Computed properties of LiRuF6 (P312)

LiRuF6 was modelled from NaRuF6 (P312) by replacing Na by Li.

Method
We optimised the atoms and lattice with plane-wave HSE06 in our DFT code, keeping the symmetry. We then ran G0W0@HSE06 (VASP) on the result.

Computing times, on virtual CPUs of a shared AMD EPYC server
Method | k-points | One run
HSE06 (our DFT code) | 5×5×5 | 80 s on 2 CPUs
r2SCAN (our DFT code) | 5×5×5 | 39 s on 1 CPU
SCAN (GPAW) | 5×5×5 | not given
r2SCAN+SOC (VASP) | 5×5×5 | not given
DD-RSH-CAM (our DFT code) | 3×3×3 | 58 s on 1 CPU
G0W0@HSE06 (VASP) | 2×2×2 | not given
QSGW (VASP) | 2×2×2 | not given
RPA@r2SCAN (VASP) | n/a | not given
One run is the wall time to compute the 8-atom cell from scratch, at fixed geometry with those k-points, plus any analysis of its bands, orbitals and charges, which differs between methods. One run of DD-RSH-CAM (our DFT code) leaves out the run for its permittivity. The RPA's time for a cell covers about twenty starts of its program, on the primitive cell and several k-meshes, which count as one run.

The G0W0@HSE06 gap is rough, as its basis and k-mesh aren't fully converged. Bulk LiRuF6 was computed with parallel spins. At its relaxed geometry under PBEsol, the lower of two antiparallel starts ends within 15 meV per magnetic atom, so the true order is left open.

Structure
data_LiRuF6
_symmetry_space_group_name_H-M 'P312'
_symmetry_Int_Tables_number 149
_cell_length_a 4.953
_cell_length_b 4.953
_cell_length_c 4.656
_cell_angle_alpha 90
_cell_angle_beta 90
_cell_angle_gamma 120
loop_
_atom_site_label
_atom_site_fract_x
_atom_site_fract_y
_atom_site_fract_z
F1 0.0355 0.3571 0.267
Li1 0 0 0
Ru1 0.3333 0.6667 0.5

Properties
Property | Method and value
Band gap (eV) | HSE06 gives 3.53, G0W0@HSE06 gives 5.90
Formation energy (eV/atom) | HSE06 gives −2.212
Spin moment per atom (μB) | HSE06 gives 0.38
Volume per atom (Å³) | HSE06 gives 12.37

QSGW tends to overestimate gaps. The self-consistent QSGW in the program VASP gives a band gap of 6.70 eV. LDA in the program VASP disagrees on the band gap, giving 0.64 eV. PBEsol in our DFT code disagrees on the band gap, giving 0.99 eV. PBEsol+DMFT in the program w2dynamics has no result, as its self-consistent loop didn't settle.

Experiment
A sample of this composition has been made, with a cell that fits R-3 (quoted by Mazej et al., 2007).

Stability
At 0 K, HSE06 finds no imaginary vibration at the zone centre. The RPA's numerical error is about 5 meV per atom in a crystal with a clear gap and 15 in one without (40 in a magnetic metal), or at times three times that, so it doesn't resolve smaller differences. In RPA@r2SCAN (VASP), at the HSE06 geometry, this crystal's formation energy from the elements is −2.039 eV/atom.